Ag2CdZrSe2Te2 (Fmm2)

Ag2CdZrSe2Te2 was derived from Ag2CdSnSe2Te2 (Fmm2) by replacing Sn by Zr.

Method
r2SCAN: meta-GGA DFT, gave the structure
HSE06: hybrid DFT, relaxed for itself
PBEsol: plane-wave DFT, relaxed for itself
PET-OMAD-S: machine-learned potential, relaxed for itself

Computing times, on virtual CPUs of a shared AMD EPYC server
Method | k-points | One run
r2SCAN | 6×6×6 | 3.1 min on 1 CPU
PBEsol | 6×6×6 | 2.1 min on 1 CPU
r2SCAN+rVV10 | 6×6×6 | 2.4 min on 2 CPUs
HSE06 | 6×6×6 | 3.4 min on 8 CPUs
PET-OMAD-S | n/a | under 1 s on 1 CPU
One run is the wall time to compute the 8-atom cell from scratch, at fixed geometry with those k-points, plus any analysis of its bands, orbitals and charges, which differs between methods.

Spin-orbit coupling is left out of the properties listed below, though the crystal holds Te.

Structure
{"space_group": "Fmm2 (No. 42)", "abc_angstrom": [8.815, 8.973, 12.48], "angles": [90, 90, 90], "sites": [["Se", "8d", 0.2547, 0, 0.1153], ["Ag", "8b", 0.25, 0.25, 0.0012], ["Cd", "4a", 0, 0, 0.236], ["Zr", "4a", 0, 0, 0.7244], ["Te", "8c", 0, 0.2603, 0.3634]]}

Zr has 2 Se at 2.56 and 2 Te at 2.76 Å; Cd has 2 Se at 2.70 and 2 Te at 2.83 Å; Ag has 2 Se at 2.66 and 2 Te at 2.80 Å.

Stability
At 0 K, r2SCAN finds no imaginary vibration at the zone centre, though PET-OMAD-S finds a vibration that is very soft or unstable.

Properties
Property | r2SCAN | HSE06 | PBEsol | PET-OMAD-S
Band gap (eV) | 0.82 | 1.28 | 0.49 | n/a
Formation energy (eV/atom) | −0.596 | −0.625 | −0.409 | −0.405
Volume per atom (Å³) | 30.85 | 31.14 | 29.59 | 29.68
Bulk modulus (GPa) | n/a | n/a | n/a | 47
Harmonic-mean hole mass (m_e) | 0.67 | 0.65 | 0.57 | n/a
Highest TO phonon at Γ (cm⁻¹) | 255 | n/a | 258 | 260

In r2SCAN the gap is indirect; the conduction edge is mainly Zr d.